Relaxed structures: CdZn3O4

Films of CdZn3O4 with (11-20) faces were cut to different thicknesses. Each has the bulk's composition, and bare surfaces. Indices refer to the conventional cell of the ordered crystal (P3m1). The in-plane lattice was held at the bulk's, and all atoms relaxed.

CdZn3O4 (P3m1), relaxed in PBEsol (GPAW):
{"group": "P3m1", "cell": {"a": 3.291, "c": 10.874}, "sites": [["Cd", "1b", "1/3", "2/3", 0.5065], ["O", "1b", "1/3", "2/3", 0.1816], ["O", "1b", "1/3", "2/3", 0.7082], ["O", "1c", "2/3", "1/3", 0.4163], ["O", "1c", "2/3", "1/3", 0.9449], ["Zn", "1b", "1/3", "2/3", 0.0011], ["Zn", "1c", "2/3", "1/3", 0.2377], ["Zn", "1c", "2/3", "1/3", 0.7642]]}

The (11-20) surface of CdZn3O4 (P3m1), 4.9 Å film, relaxed in PBEsol (GPAW):
24
Lattice="10.8736 0 0 0 5.7007 0 0 0 16.2993" pbc="T T F"
O 6.354 4.567 6.303
Cd 5.324 0.675 6.483
O 3.283 1.057 6.535
O 8.918 0.989 6.555
O 0.672 4.727 6.564
Zn 8.109 5.003 6.733
Zn 10.739 0.711 6.777
Zn 2.481 5.082 6.784
O 6.31 1.711 8.15
O 0.685 1.891 8.15
Zn 2.684 2.03 8.15
Zn 8.255 1.965 8.15
Zn 0.005 3.74 8.15
Cd 5.519 3.707 8.15
O 8.89 3.839 8.15
O 3.313 3.903 8.15
Zn 10.739 0.711 9.523
Zn 2.481 5.082 9.515
Zn 8.109 5.003 9.566
O 8.918 0.989 9.744
O 0.672 4.727 9.736
Cd 5.324 0.675 9.816
O 3.283 1.057 9.765
O 6.354 4.567 9.996

The (11-20) surface of CdZn3O4 (P3m1), 6.6 Å film, relaxed in PBEsol (GPAW):
32
Lattice="10.8736 0 0 0 5.7007 0 0 0 17.9489" pbc="T T F"
O 6.364 4.597 6.216
Cd 5.341 0.705 6.454
O 3.286 1.027 6.541
O 8.909 0.953 6.583
O 0.666 4.754 6.585
Zn 8.098 4.968 6.795
Zn 10.724 0.72 6.883
Zn 2.471 5.074 6.888
Cd 5.462 3.745 7.995
O 6.292 1.758 8.104
Zn 8.236 1.95 8.1
Zn 2.654 2.006 8.086
Zn 10.863 3.752 8.094
O 0.668 1.905 8.191
O 8.883 3.818 8.168
O 3.277 3.873 8.185
O 3.277 1.023 9.764
O 8.883 0.968 9.781
O 6.292 4.609 9.845
O 0.668 4.755 9.758
Zn 8.236 4.8 9.848
Zn 10.863 0.902 9.854
Zn 2.654 4.856 9.863
Cd 5.462 0.894 9.954
Zn 2.471 2.223 11.061
Zn 10.724 3.571 11.066
Zn 8.098 2.118 11.154
O 0.666 1.904 11.364
O 8.909 3.803 11.366
O 3.286 3.877 11.408
Cd 5.341 3.555 11.495
O 6.364 1.747 11.733

The (11-20) surface of CdZn3O4 (P3m1), 8.2 Å film, relaxed in PBEsol (GPAW):
40
Lattice="10.8736 0 0 0 5.7007 0 0 0 19.5986" pbc="T T F"
O 6.368 4.603 6.169
Cd 5.342 0.711 6.382
O 3.29 1.019 6.572
O 8.904 0.951 6.595
O 0.66 4.745 6.616
Zn 8.094 4.964 6.78
Zn 10.718 0.715 6.879
Zn 2.466 5.069 6.886
O 6.294 1.785 8.015
Cd 5.471 3.773 7.969
Zn 8.239 1.932 8.14
Zn 2.649 1.983 8.14
O 0.66 1.913 8.187
O 8.872 3.812 8.168
Zn 10.855 3.764 8.155
O 3.28 3.852 8.178
Zn 0.004 0.938 9.799
Cd 5.4 0.935 9.799
O 3.206 0.998 9.799
O 8.888 0.977 9.799
O 0.625 4.745 9.799
O 6.296 4.653 9.799
Zn 2.613 4.799 9.799
Zn 8.252 4.788 9.799
O 0.66 1.913 11.412
O 8.872 3.812 11.431
Zn 10.855 3.764 11.444
O 3.28 3.852 11.42
Zn 8.239 1.932 11.458
Zn 2.649 1.983 11.458
O 6.294 1.785 11.583
Cd 5.471 3.773 11.63
Zn 10.718 0.715 12.72
Zn 2.466 5.069 12.712
Zn 8.094 4.964 12.818
O 3.29 1.019 13.026
O 8.904 0.951 13.003
O 0.66 4.745 12.982
Cd 5.342 0.711 13.217
O 6.368 4.603 13.429
